Relaxed structures from a DFT study of interstitial Si in HfO2 (Pca21)

They can include metastable forms and reference structures, such as a clean host or a free molecule. Learned potentials proposed many of the starting structures, and made any amorphous part.

A periodic cell (Hf64O128Si, charge -2), relaxed in r2SCAN:
193
Lattice="0 10.0601 10.1175 0 10.0601 -10.1175 -10.4923 10.0601 0" pbc="T T T"
O -6.462 15.303 -8.874
O -9.226 19.831 -8.867
O -3.848 14.915 -8.847
O -1.437 10.084 -8.668
O -1.849 12.781 -8.46
O -7.172 17.965 -8.278
Hf -0.159 8.836 -7.558
Hf -5.427 13.938 -7.626
Hf -8.038 16.282 -7.605
Hf -2.903 11.182 -7.511
O -1.425 10.261 -6.26
O -4.051 14.912 -6.326
O -6.654 15.285 -6.334
O -9.264 19.918 -6.333
O -5.932 12.909 -5.902
O -3.344 12.253 -5.762
O -8.554 17.267 -5.78
O -3.337 17.264 -5.775
O -5.944 17.964 -5.759
O -0.695 7.878 -5.746
O -0.73 12.98 -5.684
O -8.533 22.28 -5.696
Hf -7.667 13.883 -5.089
Hf -10.285 16.254 -5.052
Hf -7.694 18.972 -5.085
Hf -10.297 21.316 -5.098
Hf -2.44 8.887 -5.029
Hf -5.128 11.292 -5.002
Hf -2.47 13.926 -5.017
Hf -5.093 16.264 -5.045
O -6.432 10.149 -3.855
O -1.133 5.192 -3.779
O -3.811 9.891 -3.797
O -1.18 10.263 -3.781
O -9.003 14.887 -3.787
O -3.852 14.901 -3.786
O -6.448 15.259 -3.784
O -1.213 15.281 -3.793
O -9.071 19.946 -3.819
O -3.832 19.927 -3.796
O -6.448 20.319 -3.815
O -9.049 24.974 -3.779
O -6.956 12.751 -3.521
O -9.758 17.29 -3.278
O -1.926 17.922 -3.262
O -1.895 7.901 -3.239
O -4.488 12.235 -3.213
O -1.922 12.94 -3.214
O -4.543 17.26 -3.243
O -7.159 17.971 -3.237
O -9.786 22.294 -3.238
O -7.149 22.989 -3.217
Hf -8.038 11.15 -2.623
Hf -8.037 21.301 -2.55
Hf -0.023 3.816 -2.525
Hf -2.769 6.215 -2.539
Hf -5.385 8.891 -2.548
Hf -0.135 8.906 -2.547
Hf -2.753 11.227 -2.523
Hf -5.451 13.893 -2.503
Hf -0.159 13.919 -2.528
Hf -2.793 16.245 -2.531
Hf -8.045 16.285 -2.494
Hf -5.413 18.95 -2.54
O -8.395 12.911 -1.463
O -6.415 10.316 -1.374
O -3.931 9.828 -1.278
O -1.359 10.272 -1.267
O -4.019 14.882 -1.27
O -9.395 15.136 -1.295
O -6.634 15.314 -1.257
O -1.406 15.283 -1.267
O -9.249 19.945 -1.301
O -4.005 19.928 -1.267
O -6.628 20.328 -1.292
O -9.286 24.933 -1.261
O -1.464 5.325 -1.243
O -0.746 3.048 -0.755
O -5.976 7.9 -0.768
O -3.341 7.214 -0.711
O -0.69 7.934 -0.723
O -3.292 12.204 -0.696
O -0.692 12.924 -0.721
O -3.333 17.235 -0.732
O -8.566 17.319 -0.687
O -0.71 17.942 -0.713
O -5.924 17.965 -0.711
O -8.554 22.286 -0.727
O -3.278 22.3 -0.715
O -5.92 22.986 -0.715
O -5.872 12.971 -0.617
O -8.528 27.206 -0.589
Si -8.67 11.656 -0.241
Hf -2.509 3.978 -0.054
Hf -7.71 9.002 -0.059
Hf -5.105 6.255 -0.014
Hf -2.437 8.905 -0.016
Hf -5.037 11.212 -0.02
Hf -2.437 13.913 -0.001
Hf -10.369 16.31 0.021
Hf -5.064 16.255 -0.006
Hf -2.473 18.877 0.024
Hf -7.679 18.974 -0.018
Hf -10.308 21.293 -0.02
Hf -5.057 21.295 -0.015
Hf -7.697 23.985 -0.015
Hf -10.297 26.316 0.019
Hf -7.614 13.963 0.14
Hf -0.543 1.464 0.391
O -6.423 10.229 1.246
O -9.083 19.927 1.212
O -6.461 20.331 1.24
O -1.254 5.199 1.285
O -3.82 9.876 1.258
O -1.206 10.25 1.258
O -9.113 14.885 1.289
O -3.829 14.89 1.266
O -1.201 15.232 1.262
O -6.433 15.33 1.301
O -3.905 19.898 1.268
O -9.071 24.931 1.268
O -4.552 7.212 1.803
O -1.918 7.873 1.794
O -1.921 12.905 1.807
O -9.791 17.252 1.843
O -4.533 17.261 1.802
O -1.905 17.838 1.778
O -7.18 17.966 1.816
O -9.79 22.286 1.777
O -4.516 22.309 1.787
O -7.153 22.987 1.771
O -4.555 12.219 1.861
O -9.822 27.253 1.87
O -7.174 13.054 2.066
O -9.985 12.139 2.219
Hf -8.085 11.262 2.449
Hf -2.821 6.224 2.539
Hf -5.441 8.899 2.529
Hf -0.178 8.886 2.513
Hf -2.8 11.237 2.535
Hf -0.155 13.908 2.53
Hf -2.792 16.227 2.544
Hf -5.438 18.938 2.516
Hf -8.039 21.295 2.487
Hf -0.184 3.917 2.626
Hf -5.388 13.917 2.588
Hf -8.037 16.274 2.55
O -9.28 19.927 3.696
O -1.438 5.222 3.8
O -4.035 9.868 3.793
O -1.421 10.226 3.787
O -6.661 10.282 3.76
O -9.283 14.912 3.822
O -4.021 14.911 3.823
O -6.652 15.305 3.821
O -1.405 15.276 3.804
O -4.087 19.958 3.814
O -6.679 20.309 3.767
O -9.281 24.961 3.795
O -8.584 22.304 4.245
O -0.704 7.884 4.339
O -0.71 12.905 4.303
O -8.581 17.256 4.333
O -3.317 17.279 4.336
O -5.937 17.929 4.299
O -3.304 12.227 4.36
O -5.885 12.964 4.439
Hf -7.682 18.93 5.021
Hf -10.313 21.264 4.996
Hf -2.448 8.879 5.076
Hf -5.064 11.231 5.054
Hf -7.671 13.916 5.077
Hf -2.402 13.901 5.092
Hf -10.312 16.284 5.098
Hf -5.069 16.271 5.075
O -9.102 19.93 6.151
O -1.217 10.249 6.34
O -3.79 14.894 6.335
O -6.418 15.267 6.333
O -9.769 22.27 6.71
O -7.123 17.89 6.8
O -4.509 12.217 6.893
O -1.869 12.913 6.885
O -9.799 17.235 6.879
O -4.501 17.258 6.854
Hf -0.149 8.88 7.615
Hf -2.766 11.234 7.578
Hf -5.408 13.912 7.58
Hf -8.035 16.301 7.638
O -8.933 19.399 8.473
O -4.054 14.927 8.849
O -6.645 15.267 8.839
O -1.387 10.273 8.947

A periodic cell (Hf64O128Si, charge -4), relaxed in r2SCAN:
193
Lattice="0 10.0601 10.1175 0 10.0601 -10.1175 -10.4923 10.0601 0" pbc="T T T"
O -3.849 14.932 -8.881
O -6.483 15.302 -8.909
O -1.389 10.115 -8.701
O -9.17 19.549 -8.673
O -1.845 12.793 -8.48
O -7.137 17.907 -8.26
Hf -5.422 13.949 -7.694
Hf -8.063 16.269 -7.624
Hf -0.178 8.809 -7.527
Hf -2.904 11.182 -7.506
O -4.058 14.916 -6.368
O -6.659 15.301 -6.362
O -1.456 10.255 -6.259
O -9.302 19.917 -6.256
O -5.942 12.914 -6.063
O -8.573 17.267 -5.786
O -3.344 17.269 -5.791
O -0.723 7.877 -5.701
O -3.383 12.264 -5.742
O -0.741 12.977 -5.7
O -5.949 17.951 -5.728
O -8.56 22.275 -5.649
Hf -7.659 13.891 -5.163
Hf -10.29 16.25 -5.076
Hf -7.705 18.962 -5.07
Hf -10.317 21.321 -5.078
Hf -2.483 8.907 -5.02
Hf -2.479 13.932 -5.032
Hf -5.085 16.235 -5.04
Hf -5.223 11.391 -4.918
O -6.807 12.474 -3.928
O -3.801 14.967 -3.851
O -1.183 5.219 -3.808
O -3.809 9.929 -3.781
O -6.392 10.049 -3.842
O -1.185 10.256 -3.773
O -9.044 14.896 -3.844
O -6.47 15.188 -3.809
O -1.195 15.282 -3.797
O -9.076 19.925 -3.783
O -3.83 19.929 -3.789
O -6.454 20.302 -3.803
O -9.054 24.978 -3.781
O -9.777 17.255 -3.256
O -1.922 17.936 -3.259
O -1.921 7.915 -3.216
O -1.936 12.944 -3.218
O -4.556 17.267 -3.245
O -7.169 17.932 -3.222
O -9.805 22.285 -3.217
O -7.167 22.986 -3.211
O -4.505 12.251 -3.102
Hf -0.114 3.869 -2.571
Hf -2.796 6.227 -2.552
Hf -7.992 11.287 -2.593
Hf -5.381 8.895 -2.51
Hf -0.142 8.888 -2.541
Hf -2.761 11.233 -2.501
Hf -0.17 13.92 -2.53
Hf -8.038 16.221 -2.517
Hf -2.806 16.241 -2.542
Hf -5.422 18.94 -2.525
Hf -8.049 21.292 -2.544
Hf -5.647 13.806 -2.384
O -7.558 13.348 -1.962
O -6.388 10.394 -1.36
O -1.451 5.324 -1.275
O -3.923 9.818 -1.255
O -1.357 10.26 -1.261
O -4.02 14.879 -1.31
O -9.361 15.012 -1.268
O -1.411 15.29 -1.276
O -9.258 19.926 -1.283
O -4.006 19.938 -1.274
O -6.648 20.334 -1.285
O -9.3 24.937 -1.268
O -6.554 15.498 -1.244
O -0.82 3.021 -0.826
O -3.323 22.319 -0.756
O -3.35 7.215 -0.722
O -5.999 7.92 -0.747
O -0.693 7.918 -0.708
O -0.707 12.926 -0.725
O -8.575 17.283 -0.698
O -3.334 17.25 -0.731
O -5.901 18.025 -0.667
O -0.703 17.956 -0.712
O -8.573 22.282 -0.738
O -5.935 22.989 -0.731
O -3.26 12.168 -0.647
O -8.561 27.222 -0.589
O -5.721 13.095 -0.339
Si -8.563 11.68 -0.157
Hf -2.519 3.963 -0.07
Hf -5.118 6.271 -0.024
Hf -2.437 8.904 -0.01
Hf -7.748 9.037 -0.001
Hf -5.036 11.229 0.037
Hf -2.471 13.924 -0.021
Hf -7.649 13.993 0.04
Hf -10.35 16.287 0.018
Hf -5.058 16.258 -0.006
Hf -7.682 18.949 -0.012
Hf -2.457 18.903 0.02
Hf -10.318 21.291 -0.024
Hf -5.066 21.296 -0.024
Hf -7.711 23.982 -0.042
Hf -10.319 26.318 0.022
Hf -0.445 1.492 0.354
O -1.234 15.219 1.243
O -9.08 19.931 1.221
O -9.088 24.906 1.242
O -1.258 5.2 1.263
O -3.807 9.869 1.274
O -6.395 10.186 1.276
O -1.2 10.244 1.263
O -9.124 14.901 1.29
O -3.846 14.899 1.252
O -6.463 15.341 1.31
O -3.891 19.914 1.26
O -6.458 20.334 1.251
O -4.495 22.328 1.737
O -7.169 22.977 1.714
O -4.544 7.208 1.788
O -1.921 7.877 1.804
O -1.943 12.908 1.815
O -9.798 17.259 1.828
O -4.544 17.273 1.827
O -1.923 17.852 1.777
O -7.197 17.972 1.818
O -9.811 22.281 1.759
O -4.56 12.177 1.95
O -9.889 27.155 1.92
O -7.224 13.026 2.106
O -10.01 12.102 2.245
Hf -8.133 11.208 2.439
Hf -2.821 6.22 2.529
Hf -0.175 8.888 2.519
Hf -2.797 11.231 2.549
Hf -5.456 13.892 2.543
Hf -0.173 13.9 2.51
Hf -2.817 16.231 2.536
Hf -8.035 16.264 2.538
Hf -5.444 18.953 2.539
Hf -8.042 21.299 2.484
Hf -0.182 3.905 2.609
Hf -5.438 8.869 2.557
O -9.304 19.939 3.714
O -1.434 5.221 3.785
O -4.035 9.854 3.807
O -1.419 10.23 3.803
O -6.677 10.254 3.774
O -9.288 14.905 3.82
O -4.043 14.894 3.797
O -6.66 15.299 3.819
O -1.413 15.28 3.784
O -4.099 19.956 3.81
O -6.721 20.313 3.79
O -9.286 24.952 3.765
O -8.637 22.337 4.187
O -0.71 7.88 4.338
O -0.723 12.916 4.309
O -8.586 17.26 4.332
O -3.327 17.268 4.345
O -5.957 17.918 4.295
O -3.303 12.206 4.386
O -5.894 12.96 4.45
Hf -5.077 11.222 5.047
Hf -10.302 21.283 5.013
Hf -2.45 8.871 5.083
Hf -7.68 13.905 5.068
Hf -2.438 13.908 5.051
Hf -10.307 16.283 5.09
Hf -5.087 16.261 5.055
Hf -7.687 18.933 5.058
O -9.083 19.986 6.173
O -1.201 10.269 6.347
O -3.809 14.894 6.319
O -6.425 15.26 6.325
O -1.889 12.923 6.845
O -4.517 17.267 6.843
O -7.138 17.869 6.825
O -9.717 22.353 6.753
O -4.528 12.213 6.881
O -9.797 17.267 6.87
Hf -0.123 8.916 7.626
Hf -2.776 11.24 7.573
Hf -5.417 13.909 7.569
Hf -8.051 16.302 7.643
O -8.938 19.498 8.513
O -4.063 14.937 8.83
O -6.653 15.277 8.824
O -1.385 10.286 8.93

A periodic cell (Hf64O128Si, charge -3, atomic moments summing to 0.8 μB), relaxed in r2SCAN:
193
Lattice="0 10.0601 10.1175 0 10.0601 -10.1175 -10.4923 10.0601 0" pbc="T T T"
O -3.845 14.933 -8.878
O -6.481 15.32 -8.891
O -9.238 19.736 -8.82
O -1.413 10.131 -8.701
O -1.829 12.779 -8.491
O -7.176 17.962 -8.256
Hf -5.422 13.956 -7.682
Hf -0.18 8.841 -7.555
Hf -8.056 16.286 -7.616
Hf -2.911 11.191 -7.502
O -4.062 14.917 -6.367
O -1.441 10.263 -6.268
O -6.659 15.31 -6.341
O -9.277 19.919 -6.315
O -5.943 12.923 -6.038
O -8.569 17.269 -5.774
O -3.353 17.272 -5.791
O -0.712 7.891 -5.725
O -3.386 12.264 -5.729
O -0.736 12.96 -5.717
O -5.945 17.953 -5.735
O -8.548 22.269 -5.673
Hf -7.666 13.896 -5.156
Hf -10.296 16.265 -5.074
Hf -7.692 18.963 -5.077
Hf -10.305 21.31 -5.088
Hf -2.476 8.914 -5.026
Hf -2.471 13.932 -5.028
Hf -5.085 16.228 -5.021
Hf -5.221 11.401 -4.913
O -6.832 12.506 -3.87
O -3.774 14.989 -3.871
O -1.17 5.215 -3.803
O -3.811 9.931 -3.779
O -6.403 10.062 -3.833
O -1.183 10.259 -3.78
O -9.031 14.886 -3.82
O -6.471 15.158 -3.761
O -1.178 15.268 -3.792
O -9.075 19.924 -3.805
O -3.828 19.927 -3.785
O -6.45 20.304 -3.803
O -9.041 24.974 -3.774
O -9.779 17.256 -3.251
O -1.922 17.924 -3.262
O -1.913 7.912 -3.229
O -1.931 12.939 -3.221
O -4.559 17.266 -3.238
O -7.165 17.937 -3.233
O -9.797 22.283 -3.235
O -7.157 22.981 -3.215
O -4.516 12.251 -3.082
Hf -0.104 3.86 -2.568
Hf -8.004 11.182 -2.631
Hf -2.783 6.223 -2.55
Hf -5.364 8.891 -2.514
Hf -0.145 8.896 -2.543
Hf -2.757 11.235 -2.498
Hf -0.161 13.914 -2.525
Hf -2.806 16.23 -2.541
Hf -8.049 16.251 -2.509
Hf -5.416 18.946 -2.524
Hf -8.043 21.291 -2.549
Hf -5.717 13.74 -2.335
O -7.62 13.129 -1.773
O -6.383 10.368 -1.35
O -1.44 5.316 -1.271
O -3.915 9.816 -1.253
O -1.35 10.261 -1.263
O -4.042 14.867 -1.318
O -9.349 15.004 -1.256
O -1.413 15.285 -1.274
O -9.252 19.93 -1.294
O -4.005 19.932 -1.266
O -6.641 20.332 -1.282
O -9.296 24.942 -1.262
O -6.606 15.424 -1.213
O -0.808 3.008 -0.82
O -3.341 7.21 -0.72
O -5.984 7.915 -0.744
O -0.692 7.918 -0.713
O -0.703 12.926 -0.723
O -3.333 17.24 -0.728
O -8.576 17.289 -0.697
O -5.917 17.997 -0.685
O -0.708 17.955 -0.71
O -8.57 22.29 -0.745
O -3.317 22.316 -0.748
O -5.933 22.993 -0.722
O -3.256 12.167 -0.64
O -8.541 27.227 -0.586
O -5.717 13.092 -0.275
Si -8.535 11.735 -0.224
Hf -2.51 3.96 -0.066
Hf -5.105 6.258 -0.023
Hf -2.432 8.902 -0.009
Hf -7.718 9.021 -0.027
Hf -2.466 13.923 -0.018
Hf -10.35 16.292 0.018
Hf -5.053 16.254 -0.013
Hf -2.467 18.902 0.02
Hf -7.681 18.959 -0.01
Hf -10.311 21.294 -0.023
Hf -5.061 21.301 -0.019
Hf -7.711 23.987 -0.031
Hf -10.31 26.324 0.019
Hf -5.018 11.22 0.051
Hf -7.632 14.048 0.136
Hf -0.433 1.486 0.367
O -1.222 15.238 1.248
O -9.079 19.939 1.215
O -1.252 5.198 1.267
O -3.807 9.871 1.28
O -6.409 10.206 1.283
O -1.2 10.249 1.264
O -9.119 14.929 1.315
O -3.837 14.903 1.254
O -6.444 15.371 1.339
O -3.895 19.919 1.268
O -6.457 20.339 1.252
O -9.085 24.93 1.253
O -4.495 22.336 1.749
O -7.167 22.989 1.727
O -4.557 7.212 1.79
O -1.923 7.879 1.805
O -1.94 12.917 1.821
O -9.796 17.27 1.83
O -4.534 17.281 1.813
O -1.917 17.867 1.783
O -7.195 17.988 1.827
O -9.803 22.293 1.757
O -9.853 27.226 1.893
O -4.558 12.172 1.97
O -7.225 13.069 2.121
O -9.958 12.146 2.188
Hf -2.827 6.226 2.536
Hf -0.177 8.891 2.521
Hf -8.088 11.238 2.451
Hf -0.17 13.908 2.512
Hf -2.808 16.243 2.537
Hf -5.432 18.958 2.536
Hf -8.04 21.302 2.486
Hf -0.182 3.918 2.618
Hf -5.431 8.877 2.561
Hf -2.787 11.236 2.557
Hf -5.424 13.902 2.56
Hf -8.032 16.293 2.568
O -9.298 19.944 3.705
O -1.439 5.224 3.791
O -4.028 9.858 3.812
O -1.415 10.23 3.807
O -6.662 10.272 3.78
O -9.29 14.911 3.833
O -4.032 14.904 3.801
O -6.656 15.304 3.835
O -1.409 15.287 3.788
O -4.093 19.963 3.816
O -6.708 20.323 3.793
O -9.288 24.967 3.772
O -8.631 22.335 4.199
O -0.709 7.879 4.34
O -0.716 12.918 4.309
O -8.588 17.263 4.344
O -3.324 17.277 4.344
O -5.952 17.919 4.293
O -3.293 12.21 4.393
O -5.884 12.965 4.451
Hf -7.676 18.929 5.043
Hf -10.307 21.282 5.011
Hf -2.451 8.87 5.083
Hf -5.065 11.229 5.055
Hf -7.675 13.907 5.071
Hf -2.427 13.912 5.059
Hf -10.312 16.282 5.106
Hf -5.079 16.261 5.064
O -9.103 19.944 6.159
O -3.8 14.896 6.322
O -6.418 15.26 6.335
O -1.206 10.263 6.35
O -4.508 17.263 6.849
O -7.129 17.873 6.822
O -9.714 22.326 6.76
O -4.52 12.213 6.89
O -1.88 12.919 6.85
O -9.795 17.253 6.887
Hf -0.14 8.899 7.622
Hf -2.771 11.239 7.579
Hf -5.412 13.907 7.575
Hf -8.038 16.297 7.64
O -8.937 19.479 8.51
O -4.051 14.93 8.832
O -6.645 15.275 8.835
O -1.38 10.283 8.936

A periodic cell (Hf64O128Si, charge -1, atomic moments summing to 0.8 μB), relaxed in r2SCAN:
193
Lattice="0 10.0601 10.1175 0 10.0601 -10.1175 -10.4923 10.0601 0" pbc="T T T"
O -1.258 10.258 -8.852
O -3.826 14.911 -8.872
O -6.451 15.278 -8.866
O -9.274 19.66 -8.746
O -1.936 12.941 -8.276
O -7.173 17.907 -8.259
Hf -2.795 11.228 -7.589
Hf -5.41 13.921 -7.609
Hf -8.065 16.239 -7.572
Hf -0.225 8.838 -7.536
O -1.431 10.234 -6.308
O -4.033 14.905 -6.342
O -6.648 15.28 -6.337
O -9.293 19.946 -6.281
O -3.321 12.234 -5.779
O -5.935 12.916 -5.825
O -0.702 12.925 -5.756
O -8.571 17.255 -5.755
O -3.332 17.269 -5.799
O -5.949 17.96 -5.751
O -0.713 7.869 -5.706
O -8.587 22.294 -5.684
Hf -5.065 11.252 -5.066
Hf -7.678 13.916 -5.08
Hf -2.441 13.913 -5.059
Hf -5.072 16.267 -5.065
Hf -2.458 8.886 -5.028
Hf -10.302 16.245 -5.031
Hf -7.703 18.958 -5.049
Hf -10.324 21.295 -5.028
O -1.177 5.195 -3.771
O -3.838 9.876 -3.79
O -6.453 10.223 -3.822
O -1.213 10.243 -3.778
O -9.051 14.883 -3.786
O -3.82 14.922 -3.821
O -6.459 15.301 -3.814
O -1.202 15.279 -3.8
O -9.078 19.925 -3.774
O -3.829 19.931 -3.791
O -6.453 20.315 -3.783
O -9.066 24.961 -3.802
O -7.097 12.885 -3.358
O -4.514 12.247 -3.273
O -1.909 12.921 -3.251
O -4.537 17.266 -3.255
O -1.924 17.954 -3.273
O -1.928 7.884 -3.219
O -9.786 17.255 -3.23
O -7.167 17.96 -3.227
O -9.801 22.277 -3.205
O -7.175 22.995 -3.217
Hf -8.082 11.216 -2.79
Hf -5.385 13.948 -2.558
Hf -0.125 3.825 -2.485
Hf -2.779 6.192 -2.496
Hf -5.421 8.878 -2.508
Hf -0.168 8.877 -2.514
Hf -2.795 11.237 -2.526
Hf -0.159 13.919 -2.527
Hf -8.033 16.253 -2.512
Hf -2.777 16.268 -2.54
Hf -5.419 18.944 -2.522
Hf -8.043 21.3 -2.518
O -1.41 5.185 -1.253
O -4.056 9.896 -1.257
O -1.416 10.248 -1.26
O -6.724 10.423 -1.29
O -9.276 14.936 -1.26
O -3.968 14.956 -1.306
O -1.379 15.301 -1.274
O -6.616 15.351 -1.269
O -9.289 19.936 -1.264
O -4.04 19.943 -1.266
O -6.66 20.316 -1.265
O -9.268 24.948 -1.27
O -8.521 12.366 -1.076
O -0.644 2.808 -0.677
O -3.34 7.217 -0.715
O -5.986 7.933 -0.724
O -0.71 7.878 -0.712
O -3.267 12.268 -0.739
O -0.682 12.941 -0.709
O -5.735 13.139 -0.748
O -8.569 17.281 -0.707
O -3.322 17.289 -0.738
O -0.708 17.943 -0.718
O -5.93 17.975 -0.693
O -8.56 22.284 -0.698
O -3.308 22.287 -0.707
O -5.939 22.986 -0.717
O -8.614 27.301 -0.722
Hf -2.426 3.832 0.019
Hf -5.086 6.224 -0.009
Hf -2.455 8.903 0.008
Si -7.562 11.424 0.023
Hf -2.434 13.957 -0.011
Hf -10.302 16.255 0.001
Hf -5.041 16.274 -0.02
Hf -7.691 18.952 0.004
Hf -2.449 18.96 -0.004
Hf -10.318 21.301 0
Hf -5.072 21.297 -0.002
Hf -7.69 23.981 -0.004
Hf -10.322 26.319 0.01
Hf -7.782 8.849 0.103
Hf -10.255 11.135 0.08
Hf -4.98 11.344 0.062
Hf -7.563 13.95 0.135
O -9.07 19.936 1.242
O -1.197 5.219 1.267
O -3.792 9.9 1.291
O -6.42 10.161 1.294
O -1.19 10.245 1.261
O -9.073 14.893 1.27
O -3.825 14.914 1.261
O -6.422 15.323 1.286
O -1.223 15.27 1.264
O -3.845 19.927 1.262
O -6.448 20.314 1.259
O -9.08 24.926 1.258
O -4.539 7.206 1.799
O -1.917 7.881 1.801
O -1.921 12.917 1.795
O -9.772 17.254 1.81
O -4.532 17.266 1.814
O -1.931 17.937 1.808
O -7.167 17.962 1.835
O -9.792 22.283 1.825
O -4.532 22.294 1.798
O -7.16 22.98 1.801
O -9.86 12.18 1.897
O -4.554 12.257 1.868
O -9.842 27.216 1.881
O -7.227 13.142 2.236
Hf -0.172 3.86 2.548
Hf -2.79 6.196 2.518
Hf -0.166 8.868 2.508
Hf -0.175 13.918 2.523
Hf -8.032 16.256 2.54
Hf -2.796 16.259 2.541
Hf -5.407 18.951 2.525
Hf -8.031 21.292 2.515
Hf -5.403 8.87 2.566
Hf -2.775 11.246 2.555
Hf -8.092 11.267 2.584
Hf -5.401 13.954 2.621
O -9.279 19.922 3.734
O -1.411 5.218 3.79
O -4.027 9.878 3.806
O -1.412 10.232 3.776
O -6.649 10.275 3.813
O -9.276 14.908 3.796
O -4 14.922 3.827
O -1.401 15.279 3.804
O -6.616 15.356 3.837
O -4.043 19.945 3.792
O -6.659 20.309 3.779
O -9.278 24.933 3.804
O -0.702 7.886 4.331
O -0.72 12.904 4.303
O -8.575 17.254 4.333
O -3.328 17.277 4.347
O -5.927 17.963 4.347
O -8.558 22.265 4.339
O -3.304 12.231 4.367
O -5.873 12.981 4.481
Hf -7.671 13.925 5.049
Hf -7.677 18.915 5.015
Hf -10.346 21.27 4.982
Hf -2.456 8.884 5.054
Hf -5.064 11.234 5.087
Hf -2.425 13.919 5.09
Hf -10.32 16.263 5.061
Hf -5.065 16.278 5.084
O -9.118 19.881 6.215
O -1.212 10.258 6.299
O -3.813 14.921 6.337
O -6.445 15.291 6.344
O -9.799 22.295 6.745
O -4.53 12.229 6.904
O -1.902 12.919 6.9
O -9.794 17.25 6.866
O -4.54 17.285 6.893
O -7.17 17.951 6.856
Hf -0.185 8.884 7.572
Hf -2.781 11.229 7.596
Hf -5.416 13.92 7.592
Hf -8.046 16.266 7.594
O -1.421 10.22 8.839
O -9.304 19.934 8.753
O -4.042 14.913 8.854
O -6.654 15.296 8.856
